Orthorhombic In3P2As from first principles

The starting structure is that of InP (F-43m), with 1/3 of the P replaced by As in one ordered arrangement.

How was it computed?
The geometry is from PBE (VASP, 450 eV cutoff) under symmetry constraints. Single-point runs followed with the hybrid r2SCANh (VASP). Values from the machine-learned potential MACE-MPA-0 follow a separate relaxation.

Computing times, on virtual CPUs of a shared server
Method | k-points | One run
PBE (VASP) | 6×6×6 | 3.6 min on 1 CPU
r2SCAN (VASP) | 6×6×6 | 5.6 min on 4 CPUs
r2SCANh (VASP) | 3×3×3 | 7.2 min on 2 CPUs
MACE-MPA-0 | n/a | under 1 s on 1 CPU
One run is the wall time to compute the 6-atom cell from scratch, at fixed geometry with those k-points, plus any analysis of its bands, orbitals and charges, which differs between methods.

The formation energy's elemental references include orthorhombic P.

What does the calculation predict?
Band gap (eV): PBE gives 0.07, r2SCANh gives 0.99
Formation energy (eV/atom): PBE gives −0.232, MACE-MPA-0 gives −0.240
Volume per atom (Å³): PBE gives 27.45, MACE-MPA-0 gives 27.57
Bulk modulus (GPa): PBE gives 55, MACE-MPA-0 gives 64

The PBE gap is so narrow that the bands may be crossed or inverted. r2SCAN in the program VASP disagrees on the formation energy, giving −0.375 eV/atom. G0W0@PBE in the program ABINIT has no result, as it failed a test of convergence. G0W0@PBE in the program VASP has no result, as it needs a gap in the underlying bands, and they have none.

What is known of its stability?
At 0 K, PBE finds no imaginary vibration at the zone centre.

Where are the atoms?
The crystal is orthorhombic (Imm2). Its primitive cell in POSCAR format:
In3P2As
1.0
-4.2686 0 0
0 0 -6.0291
2.1343 -6.4005 -3.0146
P As In
2 1 3
Direct
0.8326 0.4181 0.6652
0.1674 0.0833 0.3348
0.5 0.7487 0
0.3291 0.6655 0.6582
0.6709 0.3237 0.3418
0 0.0108 0